Relaxed structures: BaSrCaSeO6

In BaSrCaSeO6, every Se atom was replaced by Mo or W. Each began in the structure of BaSrCaSeO6, and the atoms and the lattice relaxed within its symmetry.

BaSrCaSeO6 (F-43m), relaxed in HSE06 (VASP):
{"group": "F-43m", "cell": {"a": 8.104}, "sites": [["Ba", "4a", 0, 0, 0], ["Ca", "4c", 0.25, 0.25, 0.25], ["O", "24g", 0.0285, 0.25, 0.75], ["Se", "4d", 0.25, 0.25, 0.75], ["Sr", "4b", 0, 0, 0.5]]}

BaSrCaSeO6 (F-43m), relaxed in PBEsol (VASP):
{"group": "F-43m", "cell": {"a": 8.088}, "sites": [["Ba", "4a", 0, 0, 0], ["Ca", "4c", 0.25, 0.25, 0.25], ["O", "24g", 0.0257, 0.25, 0.75], ["Se", "4d", 0.25, 0.25, 0.75], ["Sr", "4b", 0, 0, 0.5]]}

BaSrCaSeO6 (F-43m), relaxed in r2SCAN (VASP):
{"group": "F-43m", "cell": {"a": 8.124}, "sites": [["Ba", "4a", 0, 0, 0], ["Ca", "4c", 0.25, 0.25, 0.25], ["O", "24g", 0.0274, 0.25, 0.75], ["Se", "4d", 0.25, 0.25, 0.75], ["Sr", "4b", 0, 0, 0.5]]}

BaSrCaSeO6 (F-43m), relaxed in LDA (GPAW):
{"group": "F-43m", "cell": {"a": 8.005}, "sites": [["Ba", "4a", 0, 0, 0], ["Ca", "4c", 0.25, 0.25, 0.25], ["O", "24g", 0.0254, 0.25, 0.75], ["Se", "4d", 0.25, 0.25, 0.75], ["Sr", "4b", 0, 0, 0.5]]}

BaSrCaMoO6 (F-43m), unstable to distortion according to a learned potential, relaxed in HSE06 (VASP):
{"group": "F-43m", "cell": {"a": 8.316}, "sites": [["Ba", "4a", 0, 0, 0], ["Ca", "4c", 0.25, 0.25, 0.25], ["Mo", "4d", 0.25, 0.25, 0.75], ["O", "24g", 0.0212, 0.25, 0.75], ["Sr", "4b", 0, 0, 0.5]]}

BaSrCaMoO6 (F-43m), unstable to distortion according to a learned potential, relaxed in PBEsol (VASP):
{"group": "F-43m", "cell": {"a": 8.285}, "sites": [["Ba", "4a", 0, 0, 0], ["Ca", "4c", 0.25, 0.25, 0.25], ["Mo", "4d", 0.25, 0.25, 0.75], ["O", "24g", 0.0193, 0.25, 0.75], ["Sr", "4b", 0, 0, 0.5]]}

BaSrCaWO6 (F-43m), unstable to distortion according to a learned potential, relaxed in HSE06 (VASP):
{"group": "F-43m", "cell": {"a": 8.342}, "sites": [["Ba", "4a", 0, 0, 0], ["Ca", "4c", 0.25, 0.25, 0.25], ["O", "24g", 0.0205, 0.25, 0.75], ["Sr", "4b", 0, 0, 0.5], ["W", "4d", 0.25, 0.25, 0.75]]}

BaSrCaWO6 (F-43m), unstable to distortion according to a learned potential, relaxed in PBEsol (VASP):
{"group": "F-43m", "cell": {"a": 8.309}, "sites": [["Ba", "4a", 0, 0, 0], ["Ca", "4c", 0.25, 0.25, 0.25], ["O", "24g", 0.0187, 0.25, 0.75], ["Sr", "4b", 0, 0, 0.5], ["W", "4d", 0.25, 0.25, 0.75]]}

BaSrCaWO6 (F-43m), unstable to distortion according to a learned potential, relaxed in r2SCAN (VASP):
{"group": "F-43m", "cell": {"a": 8.357}, "sites": [["Ba", "4a", 0, 0, 0], ["Ca", "4c", 0.25, 0.25, 0.25], ["O", "24g", 0.0198, 0.25, 0.75], ["Sr", "4b", 0, 0, 0.5], ["W", "4d", 0.25, 0.25, 0.75]]}

BaSrCaWO6 (F-43m), unstable to distortion according to a learned potential, relaxed in LDA (GPAW):
{"group": "F-43m", "cell": {"a": 8.216}, "sites": [["Ba", "4a", 0, 0, 0], ["Ca", "4c", 0.25, 0.25, 0.25], ["O", "24g", 0.0189, 0.25, 0.75], ["Sr", "4b", 0, 0, 0.5], ["W", "4d", 0.25, 0.25, 0.75]]}

BaSrCaWO6 (F-43m), held on the lattice of BaSrCaSeO6, relaxed in HSE06 (VASP):
{"group": "F-43m", "cell": {"a": 8.104}, "sites": [["Ba", "4a", 0, 0, 0], ["Ca", "4c", 0.25, 0.25, 0.25], ["O", "24g", 0.0172, 0.25, 0.75], ["Sr", "4b", 0, 0, 0.5], ["W", "4d", 0.25, 0.25, 0.75]]}

BaSrCaWO6 (F-43m), held on the lattice of BaSrCaSeO6, relaxed in PBEsol (VASP):
{"group": "F-43m", "cell": {"a": 8.088}, "sites": [["Ba", "4a", 0, 0, 0], ["Ca", "4c", 0.25, 0.25, 0.25], ["O", "24g", 0.0158, 0.25, 0.75], ["Sr", "4b", 0, 0, 0.5], ["W", "4d", 0.25, 0.25, 0.75]]}

BaSrCaWO6 (F-43m), held on the lattice of BaSrCaSeO6, relaxed in r2SCAN (VASP):
{"group": "F-43m", "cell": {"a": 8.124}, "sites": [["Ba", "4a", 0, 0, 0], ["Ca", "4c", 0.25, 0.25, 0.25], ["O", "24g", 0.0166, 0.25, 0.75], ["Sr", "4b", 0, 0, 0.5], ["W", "4d", 0.25, 0.25, 0.75]]}
